Relaxed structures: AgInSn3

Films of AgInSn3 were cut with (001), (100) or (110) faces. Each has the bulk's composition, and bare surfaces. Indices refer to the conventional cell of the ordered crystal (C2/m). The in-plane lattice was held at the bulk's, and all atoms relaxed.

The (100) surface of AgInSn3 (C2/m), 9.2 Å film, relaxed in r2SCAN:
20
Lattice="6.3887 0 0 0 8.7575 0 0 0 20.95" pbc="T T F"
In 4.709 0 6.517
Sn 4.751 4.379 6.86
Sn 2.584 2.196 7.474
Sn 2.584 6.562 7.474
Ag 0.706 0 8.231
Ag 0.84 4.379 8.282
Sn 5.449 2.187 8.988
Sn 5.449 6.57 8.988
Sn 3.235 0 9.625
In 3.273 4.379 9.742
In 0.713 4.379 11.208
Sn 0.752 0 11.325
Sn 4.926 2.187 11.962
Sn 4.926 6.57 11.962
Ag 3.28 0 12.719
Ag 3.147 4.379 12.668
Sn 1.402 2.196 13.476
Sn 1.402 6.562 13.476
Sn 5.624 4.379 14.09
In 5.665 0 14.432

The (100) surface of AgInSn3 (C2/m), 9.2 Å film, relaxed in PBEsol:
20
Lattice="6.3241 0 0 0 8.7964 0 0 0 20.95" pbc="T T F"
In 4.678 0 6.636
Sn 4.701 4.398 6.92
Sn 2.591 2.18 7.517
Sn 2.591 6.616 7.517
Ag 0.788 0 8.22
Ag 0.922 4.398 8.246
Sn 5.509 2.21 8.997
Sn 5.509 6.587 8.997
Sn 3.288 0 9.71
In 3.309 4.398 9.799
Sn 0.658 0 11.24
In 0.637 4.398 11.151
Sn 4.761 2.21 11.953
Sn 4.761 6.587 11.953
Ag 3.158 0 12.73
Ag 3.024 4.398 12.704
Sn 1.355 2.18 13.433
Sn 1.355 6.616 13.433
Sn 5.569 4.398 14.03
In 5.592 0 14.314

The (110) surface of AgInSn3 (C2/m), 12.7 Å film, relaxed in r2SCAN:
20
Lattice="6.3887 -0.0528 0 -2.046 6.4386 0 0 0 24.8039" pbc="T T F"
Sn 4.497 2.165 6.782
Sn 3.371 5.688 6.767
Ag 0.728 1.436 7.813
Sn 2.362 3.541 8.661
In 3.183 0.201 8.755
In -1.681 5.75 9.615
Sn 5.149 2.67 9.74
Ag 0.699 4.602 10.873
Sn 4.744 0.317 11.596
Sn 3.202 3.566 11.944
Sn 0.738 2.056 12.86
Sn -0.805 5.305 13.208
Ag 3.241 1.02 13.931
Sn 5.179 2.899 15.064
In 3.575 6.311 15.189
In 0.757 5.421 16.049
Sn 1.578 2.081 16.143
Ag 3.212 4.186 16.99
Sn -0.558 3.457 18.022
Sn -1.478 6.372 18.037

The (110) surface of AgInSn3 (C2/m), 12.7 Å film, relaxed in PBEsol:
20
Lattice="6.3241 0.0002 0 -1.9727 6.3468 0 0 0 24.8039" pbc="T T F"
Sn 4.858 2.137 6.814
Sn 3.816 5.42 6.814
Ag 1.076 1.242 7.776
In 3.457 0.005 8.655
Sn 2.628 3.325 8.74
In -1.394 5.575 9.701
Sn 5.533 2.391 9.777
Ag 0.937 4.447 10.869
Sn 4.713 0.162 11.816
Sn 3.379 3.31 11.904
Sn 0.567 2.278 12.9
Sn -0.767 5.427 12.988
Ag 3.009 1.142 13.935
Sn 4.737 3.198 15.027
In 5.34 0.014 15.103
Sn 1.318 2.263 16.064
In 0.489 5.583 16.149
Ag 2.87 4.347 17.027
Sn 0.13 0.169 17.99
Sn -0.912 3.452 17.99
